Relaxed structures: CuGaO2

The amount of In in CuGaO2 was varied, by putting it in place of one Ga atom in cells of 64, 32 and 16 atoms. In each cell the atoms and the lattice relaxed.

CuGaO2 (Pna21), relaxed in r2SCAN+D3(BJ)-ATM:
{"group": "Pna2_1", "cell": {"a": 5.316, "b": 6.474, "c": 5.414}, "sites": [["Cu", "4a", 0.0487, 0.8299, 0.5376], ["Ga", "4a", 0.0852, 0.3786, 0.4859], ["O", "4a", 0.0556, 0.3983, 0.8242], ["O", "4a", 0.0781, 0.8664, 0.8988]]}

In substituting for Ga in CuGaO2 (Pna21), 6.25% In, relaxed in r2SCAN:
64
Lattice="-5.3709 -6.4834 5.4428 5.3939 -6.5037 5.4415 -5.3952 6.5074 5.4471" pbc="T T T"
Cu -0.201 -1.21 2.435
O -2.24 2.364 3.292
O 0.261 -2.617 3.652
O -2.464 -0.658 3.675
Cu 0.353 -5.391 5.248
Cu -5.133 -5.326 5.244
Cu 2.946 -4.32 5.23
Cu -2.501 -4.356 5.27
Cu -2.401 2.137 5.25
Ga 0.435 -2.454 5.484
Ga -4.953 -2.43 5.531
Ga -2.257 -0.796 5.499
In -4.89 3.982 5.47
O -0.459 -0.886 5.938
O -3.161 -2.353 6.013
O -5.848 -0.858 6.011
O -5.866 5.772 6.021
O -0.351 -3.909 6.32
O -2.92 -5.851 6.444
O 2.355 -5.798 6.402
O -5.691 -3.879 6.42
O -2.978 0.663 6.392
O -5.823 2.419 6.475
Cu 2.482 -8.646 7.939
Cu -0.177 -7.619 7.94
Cu -0.468 -0.935 7.928
Cu -2.797 -8.588 7.966
Cu -2.957 -2.121 7.966
Cu -5.646 -1.114 7.959
Ga 2.237 -5.69 8.244
Ga -0.47 -4.027 8.152
Ga -3.137 0.795 8.225
Ga -3.132 -5.696 8.271
Ga -5.819 -4.036 8.256
Ga -5.874 2.382 8.311
O -4.928 -5.61 8.723
O 0.433 -5.591 8.695
O -2.235 -4.117 8.732
O -4.917 0.836 8.749
O -2.247 2.365 8.717
O -7.675 2.368 8.767
O 0.346 -2.531 8.861
O 0.284 -9.071 9.14
O -5.078 -2.578 9.132
O -2.375 -0.641 9.134
O -2.431 -7.143 9.184
O -7.802 -0.644 9.158
Cu 0.223 -5.356 10.617
Cu -5.087 -5.374 10.679
Cu -2.373 -4.339 10.707
Ga -2.257 -7.284 11.012
Ga -4.89 -2.455 10.966
Ga -7.524 -0.749 10.983
Ga -2.26 -0.729 10.982
O -3.093 -2.347 11.431
O -5.728 -0.844 11.441
O -3.158 -8.865 11.461
O -8.277 -2.384 11.492
O -3.022 -5.832 11.866
O -5.602 -3.909 11.864
Cu -2.934 -8.623 13.419
Ga -3.164 -5.709 13.704
Ga -5.823 -4.02 13.692
O -4.955 -5.606 14.189

In substituting for Ga in CuGaO2 (Pna21), 6.25% In, relaxed in PBEsol:
64
Lattice="-5.3765 -6.4564 5.4445 5.3878 -6.4716 5.4375 -5.3948 6.4627 5.4339" pbc="T T T"
O -0.48 -0.677 0.597
Cu -0.219 -1.196 2.435
O -2.257 2.38 3.285
O 0.266 -2.583 3.647
O -2.43 -0.671 3.666
Cu 0.3 -5.338 5.222
Cu -2.51 -4.374 5.241
Cu 2.906 -4.33 5.204
Cu -2.423 2.106 5.215
Ga -4.948 -2.433 5.542
Ga 0.428 -2.443 5.491
Ga -2.263 -0.786 5.506
In -4.905 3.968 5.53
O -0.448 -0.837 5.927
O -3.14 -2.379 6.01
O -5.834 -0.84 6.016
O -0.37 -3.902 6.332
O -2.954 -5.809 6.439
O 2.309 -5.75 6.391
O -5.71 -3.889 6.411
O -3.004 0.678 6.382
O -5.862 2.375 6.466
Cu 2.483 -8.577 7.911
Cu -2.769 -8.54 7.939
Cu -0.159 -7.605 7.917
Cu -2.92 -2.085 7.92
Cu -5.629 -1.14 7.932
Cu -0.302 -1.044 7.862
Ga 2.226 -5.668 8.246
Ga -0.475 -4.015 8.178
Ga -3.14 0.775 8.229
Ga -3.138 -5.676 8.281
Ga -5.828 -4.023 8.258
Ga -5.883 2.36 8.313
O -4.949 -5.622 8.722
O 0.414 -5.603 8.707
O -2.256 -4.072 8.738
O -4.936 0.79 8.744
O -2.262 2.371 8.714
O -7.698 2.377 8.761
O 0.372 -2.531 8.905
O 0.305 -9.015 9.133
O -5.075 -2.557 9.121
O -7.776 -0.673 9.134
O -2.372 -0.674 9.116
O -2.415 -7.134 9.172
Cu 0.22 -11.767 10.65
Cu -5.112 -5.328 10.642
Cu 0.203 -5.333 10.607
Cu -2.419 -4.357 10.679
Ga -2.26 -7.258 11.013
Ga -4.903 -2.462 10.966
Ga -7.531 -0.755 10.975
Ga -2.282 -0.735 10.972
O -3.092 -2.379 11.425
O -5.724 -0.825 11.437
O -3.153 -8.86 11.453
O -8.267 -2.414 11.48
O -3.048 -5.798 11.849
O -5.638 -3.923 11.852
Cu -2.95 -8.578 13.385
Ga -3.171 -5.698 13.7
Ga -5.83 -4.016 13.693
O -4.979 -5.632 14.173

In substituting for Ga in CuGaO2 (Pna21), 6.25% In, relaxed in r2SCAN+D3(BJ)-ATM:
64
Lattice="-5.3373 -6.45 5.4298 5.3649 -6.4774 5.4245 -5.3701 6.4913 5.4463" pbc="T T T"
Cu -0.187 -1.193 2.428
O -2.227 2.364 3.299
O 0.279 -2.599 3.646
O -2.434 -0.651 3.681
Cu 0.363 -5.376 5.234
Cu -5.079 -5.304 5.236
Cu 2.944 -4.292 5.22
Cu -2.479 -4.317 5.257
Cu -2.373 2.15 5.26
In -4.86 3.964 5.42
Ga -4.923 -2.414 5.514
Ga 0.442 -2.446 5.477
Ga -2.236 -0.788 5.504
O -3.138 -2.345 6.005
O -0.44 -0.883 5.955
O -5.802 -0.837 5.998
O -5.818 5.75 6.008
O -0.364 -3.897 6.293
O -2.912 -5.817 6.423
O 2.349 -5.768 6.395
O -5.668 -3.857 6.402
O -2.993 0.666 6.374
O -5.798 2.429 6.463
Cu 2.473 -8.609 7.931
Cu -0.185 -7.566 7.924
Cu -0.635 -0.886 7.94
Cu -2.799 -8.557 7.951
Cu -2.985 -2.135 7.971
Cu -5.634 -1.088 7.952
Ga -0.466 -4 8.124
Ga -3.112 -5.671 8.25
Ga 2.23 -5.665 8.234
Ga -5.78 -4.009 8.237
Ga -3.131 0.799 8.207
Ga -5.843 2.397 8.296
O -4.903 -5.586 8.707
O 0.427 -5.563 8.677
O -2.225 -4.089 8.714
O -4.906 0.842 8.732
O -2.249 2.368 8.703
O 0.359 -2.496 8.795
O -7.641 2.38 8.751
O 0.294 -9.027 9.107
O -5.022 -2.558 9.111
O -7.743 -0.623 9.14
O -2.372 -0.629 9.135
O -2.397 -7.108 9.158
Cu 0.24 -5.329 10.604
Cu -5.042 -5.364 10.669
Cu -2.342 -4.296 10.689
Ga -4.862 -2.437 10.947
Ga -2.238 -7.241 10.986
Ga -7.483 -0.723 10.965
Ga -2.244 -0.716 10.984
O -3.122 -8.827 11.438
O -3.071 -2.335 11.423
O -5.69 -0.824 11.42
O -8.23 -2.356 11.473
O -3.018 -5.798 11.836
O -5.591 -3.884 11.834
Cu -2.89 -8.59 13.396
Ga -3.152 -5.673 13.672
Ga -5.794 -3.988 13.664
O -4.936 -5.575 14.161

In substituting for Ga in CuGaO2 (Pna21), 12.5% In, relaxed in r2SCAN:
32
Lattice="5.4262 -0.0069 -5.4717 -5.4185 0.019 -5.4639 5.4067 6.4887 -0.0113" pbc="T T T"
O 5.037 5.669 -10.474
Cu 5.2 5.486 -8.52
Cu 2.611 4.438 -8.413
Ga 2.267 0.808 -8.083
Ga -0.497 2.384 -8.058
O 0.469 0.847 -7.594
O 3.191 2.369 -7.626
O 5.752 3.948 -7.464
O 0.237 3.888 -7.257
O 8.381 5.817 -7.234
O 2.914 5.867 -7.177
Cu 0.292 1.108 -5.656
Cu 5.683 1.159 -5.745
Cu 3.009 2.157 -5.654
Cu -2.498 2.161 -5.635
In 5.897 3.975 -5.413
Ga 0.451 4.054 -5.43
Ga 8.646 5.729 -5.409
Ga 3.092 5.747 -5.346
O 2.238 4.134 -4.911
O 7.889 4.108 -4.854
O 4.885 5.743 -4.873
O -0.31 2.602 -4.563
O 2.406 0.643 -4.506
O -3.053 0.706 -4.451
O 4.967 2.395 -4.432
Cu 5.148 5.265 -3.01
Cu 2.438 4.338 -2.943
Ga 2.225 0.778 -2.668
Ga -0.466 2.456 -2.735
O 0.431 0.898 -2.202
O 3.126 2.328 -2.128

In substituting for Ga in CuGaO2 (Pna21), 12.5% In, relaxed in PBEsol:
32
Lattice="5.4198 -0.0008 -5.4701 -5.4021 0.0202 -5.4524 5.3983 6.4469 -0.0206" pbc="T T T"
O 5.049 5.666 -10.459
Cu 5.223 5.432 -8.536
Cu 2.639 4.426 -8.43
Ga 2.273 0.811 -8.066
Ga -0.496 2.375 -8.04
O 0.463 0.817 -7.581
O 3.181 2.394 -7.606
O 5.791 3.944 -7.458
O 0.26 3.885 -7.258
O 8.407 5.769 -7.252
O 2.948 5.815 -7.179
Cu 0.293 1.118 -5.669
Cu 5.663 1.161 -5.744
Cu -2.49 2.132 -5.651
Cu 3.006 2.134 -5.661
In 5.888 3.946 -5.393
Ga 0.457 4.023 -5.418
Ga 8.631 5.705 -5.411
Ga 3.096 5.718 -5.334
O 2.254 4.083 -4.904
O 7.897 4.062 -4.855
O 4.899 5.743 -4.864
O -0.324 2.567 -4.558
O 2.361 0.662 -4.518
O -3.067 0.728 -4.449
O 4.916 2.364 -4.437
Cu 2.431 4.323 -2.963
Cu 5.149 5.239 -3.022
Ga 2.217 0.765 -2.663
Ga -0.458 2.448 -2.717
O 0.417 0.864 -2.183
O 3.1 2.341 -2.125

In substituting for Ga in CuGaO2 (Pna21), 12.5% In, relaxed in r2SCAN+D3(BJ)-ATM:
32
Lattice="5.3852 -0.0086 -5.4632 -5.3836 0.0167 -5.4613 5.3693 6.4669 -0.006" pbc="T T T"
O 5.005 5.65 -10.458
Cu 5.131 5.482 -8.499
Cu 2.571 4.415 -8.394
Ga 2.243 0.795 -8.075
Ga -0.497 2.379 -8.047
O 0.451 0.836 -7.582
O 3.151 2.363 -7.619
O 5.715 3.935 -7.463
O 0.25 3.873 -7.249
O 2.905 5.846 -7.168
O 8.329 5.792 -7.221
Cu 5.647 1.15 -5.734
Cu 0.301 1.098 -5.644
Cu -2.478 2.157 -5.626
Cu 2.993 2.152 -5.649
In 5.852 3.949 -5.414
Ga 0.449 4.036 -5.422
Ga 8.583 5.711 -5.397
Ga 3.073 5.728 -5.337
O 2.23 4.114 -4.902
O 4.862 5.723 -4.865
O 7.835 4.092 -4.84
O -0.323 2.591 -4.561
O 2.375 0.643 -4.503
O -3.043 0.701 -4.45
O 4.924 2.381 -4.42
Cu 5.113 5.252 -3
Cu 2.423 4.315 -2.935
Ga 2.208 0.773 -2.666
Ga -0.469 2.449 -2.735
O 0.416 0.887 -2.2
O 3.094 2.326 -2.12

In substituting for Ga in CuGaO2 (Pna21), 25% In, relaxed in r2SCAN:
16
Lattice="5.4895 -0.0267 0.0166 0.0165 -0.0115 5.5189 0.032 -6.5263 0.0141" pbc="T T T"
In 0.539 -2.524 0.016
Ga 3.233 -0.739 0.152
O 5.049 -0.73 0.514
O 2.507 -2.39 0.678
O 5.037 -4.113 1.003
O 2.456 -5.866 1.075
Cu 5.308 -1.197 2.369
Cu 2.644 -2.09 2.584
Ga 4.998 -4.178 2.835
Ga 2.289 -5.751 2.913
O 0.481 -5.664 3.349
O 3.237 -4.227 3.435
O 0.281 -2.608 3.499
O 2.877 -0.685 3.866
Cu 0.323 -5.352 5.26
Cu 3.028 -4.391 5.408

In substituting for Ga in CuGaO2 (Pna21), 25% In, relaxed in PBEsol:
16
Lattice="5.4748 -0.0225 0.0073 0.0071 -0.0171 5.5096 0.0271 -6.4876 0.0207" pbc="T T T"
In 0.53 -2.521 0.03
Ga 3.22 -0.727 0.156
O 5.045 -0.7 0.518
O 2.511 -2.398 0.679
O 4.981 -4.105 0.993
O 2.405 -5.806 1.061
Cu 5.308 -1.187 2.353
Cu 2.633 -2.071 2.562
Ga 4.975 -4.147 2.836
Ga 2.272 -5.718 2.915
O 0.456 -5.662 3.36
O 3.203 -4.169 3.437
O 0.311 -2.583 3.488
O 2.896 -0.696 3.843
Cu 0.302 -5.327 5.256
Cu 3.015 -4.383 5.382

In substituting for Ga in CuGaO2 (Pna21), 25% In, relaxed in r2SCAN+D3(BJ)-ATM:
16
Lattice="5.4515 -0.0265 0.0191 0.0189 -0.0131 5.5145 0.0317 -6.5042 0.0161" pbc="T T T"
In 0.536 -2.522 0.012
Ga 3.214 -0.734 0.155
O 5.026 -0.725 0.514
O 2.497 -2.384 0.682
O 4.993 -4.103 1.005
O 2.43 -5.845 1.078
Cu 5.273 -1.179 2.377
Cu 2.619 -2.087 2.587
Ga 4.963 -4.161 2.834
Ga 2.272 -5.735 2.915
O 0.466 -5.655 3.346
O 3.205 -4.205 3.437
O 0.296 -2.599 3.49
O 2.867 -0.685 3.865
Cu 0.334 -5.34 5.26
Cu 3.006 -4.379 5.406
